Relaxed structures: Zr5Ag

In Zr5Ag, every Ag atom was replaced by Li, Zn or Cd. Each began in the structure of Zr5Ag, and the atoms and the lattice relaxed within its symmetry.

Zr5Ag (P4/mmm), relaxed in MS-PBEl (VASP):
{"group": "P4/mmm", "cell": {"a": 3.207, "c": 12.922}, "sites": [["Ag", "1d", 0.5, 0.5, 0.5], ["Zr", "1a", 0, 0, 0], ["Zr", "2g", 0, 0, 0.3455], ["Zr", "2h", 0.5, 0.5, 0.1753]]}

Zr5Li (P4/mmm), relaxed in PBEsol (our DFT code):
{"group": "P4/mmm", "cell": {"a": 3.145, "c": 13.016}, "sites": [["Li", "1d", 0.5, 0.5, 0.5], ["Zr", "1a", 0, 0, 0], ["Zr", "2g", 0, 0, 0.3382], ["Zr", "2h", 0.5, 0.5, 0.1724]]}

Zr5Li (P4/mmm), relaxed in MS-PBEl (VASP):
{"group": "P4/mmm", "cell": {"a": 3.202, "c": 13.137}, "sites": [["Li", "1d", 0.5, 0.5, 0.5], ["Zr", "1a", 0, 0, 0], ["Zr", "2g", 0, 0, 0.337], ["Zr", "2h", 0.5, 0.5, 0.1731]]}

Zr5Cd (P4/mmm), relaxed in PBEsol (our DFT code):
{"group": "P4/mmm", "cell": {"a": 3.124, "c": 13.4}, "sites": [["Cd", "1d", 0.5, 0.5, 0.5], ["Zr", "1a", 0, 0, 0], ["Zr", "2g", 0, 0, 0.3351], ["Zr", "2h", 0.5, 0.5, 0.1669]]}

Zr5Cd (P4/mmm), relaxed in MS-PBEl (VASP):
{"group": "P4/mmm", "cell": {"a": 3.178, "c": 13.492}, "sites": [["Cd", "1d", 0.5, 0.5, 0.5], ["Zr", "1a", 0, 0, 0], ["Zr", "2g", 0, 0, 0.3359], ["Zr", "2h", 0.5, 0.5, 0.1677]]}
